Relaxed structures: PdZnF6

In PdZnF6, one Zn atom in 4 was replaced by Ga or Cd. All runs used one cell of 32 atoms, in which the atoms and the lattice relaxed.

PdZnF6 (R-3), relaxed in vdW-DF2 (SIESTA):
{"group": "R-3", "cell": {"a": 5.02, "c": 14.045}, "sites": [["F", "18f", 0.0049, 0.3256, 0.418], ["Pd", "3b", 0, 0, 0.5], ["Zn", "3a", 0, 0, 0]]}

Ga substituting for Zn in PdZnF6 (R-3), 1 in 4, spin-polarized, relaxed in r2SCAN (our DFT code):
{"group": "R-3", "cell": {"a": 9.921, "c": 13.632}, "sites": [["F", "18f", 0.0021, 0.3231, 0.7525], ["F", "18f", 0.0044, 0.8242, 0.7508], ["F", "18f", 0.0064, 0.8457, 0.4181], ["F", "18f", 0.0127, 0.163, 0.9203], ["Ga", "3a", 0, 0, 0], ["Pd", "3b", 0, 0, 0.5], ["Pd", "9d", 0, 0.5, 0.5], ["Zn", "9e", 0, 0.5, 0]]}

Ga substituting for Zn in PdZnF6 (R-3), 1 in 4, spin-polarized, relaxed in PBEsol (our DFT code):
{"group": "R-3", "cell": {"a": 10.034, "c": 13.557}, "sites": [["F", "18f", 0.0024, 0.3207, 0.7525], ["F", "18f", 0.005, 0.8218, 0.7504], ["F", "18f", 0.009, 0.8485, 0.418], ["F", "18f", 0.0154, 0.1637, 0.9199], ["Ga", "3a", 0, 0, 0], ["Pd", "3b", 0, 0, 0.5], ["Pd", "9d", 0, 0.5, 0.5], ["Zn", "9e", 0, 0.5, 0]]}

Ga substituting for Zn in PdZnF6 (R-3), 1 in 4, spin-polarized, relaxed in vdW-DF2 (SIESTA):
{"group": "R-3", "cell": {"a": 10.049, "c": 14.042}, "sites": [["F", "18f", 0.0005, 0.3365, 0.4194], ["F", "18f", 0.0025, 0.1634, 0.9203], ["F", "18f", 0.0039, 0.1635, 0.5819], ["F", "18f", 0.0055, 0.8345, 0.7507], ["Ga", "3a", 0, 0, 0], ["Pd", "3b", 0, 0, 0.5], ["Pd", "9d", 0, 0.5, 0.5], ["Zn", "9e", 0, 0.5, 0]]}

Cd substituting for Zn in PdZnF6 (R-3), 1 in 4, relaxed in r2SCAN (our DFT code):
{"group": "R-3", "cell": {"a": 9.951, "c": 13.889}, "sites": [["Cd", "3a", 0, 0, 0], ["F", "18f", 0.0011, 0.824, 0.0944], ["F", "18f", 0.0029, 0.3522, 0.4116], ["F", "18f", 0.0041, 0.8225, 0.7524], ["F", "18f", 0.015, 0.8511, 0.4195], ["Pd", "3b", 0, 0, 0.5], ["Pd", "9d", 0, 0.5, 0.5], ["Zn", "9e", 0, 0.5, 0]]}

Cd substituting for Zn in PdZnF6 (R-3), 1 in 4, relaxed in PBEsol (our DFT code):
{"group": "R-3", "cell": {"a": 10.052, "c": 13.798}, "sites": [["Cd", "3a", 0, 0, 0], ["F", "18f", 0.0018, 0.1768, 0.9065], ["F", "18f", 0.0039, 0.8205, 0.7528], ["F", "18f", 0.0052, 0.3545, 0.4114], ["F", "18f", 0.0164, 0.8531, 0.4192], ["Pd", "3b", 0, 0, 0.5], ["Pd", "9d", 0, 0.5, 0.5], ["Zn", "9e", 0, 0.5, 0]]}

Cd substituting for Zn in PdZnF6 (R-3), 1 in 4, relaxed in vdW-DF2 (SIESTA):
{"group": "R-3", "cell": {"a": 10.097, "c": 14.247}, "sites": [["Cd", "3a", 0, 0, 0], ["F", "18f", 0.0033, 0.8409, 0.4191], ["F", "18f", 0.0064, 0.8341, 0.7516], ["F", "18f", 0.0066, 0.6575, 0.5877], ["F", "18f", 0.0078, 0.8221, 0.0932], ["Pd", "3b", 0, 0, 0.5], ["Pd", "9d", 0, 0.5, 0.5], ["Zn", "9e", 0, 0.5, 0]]}
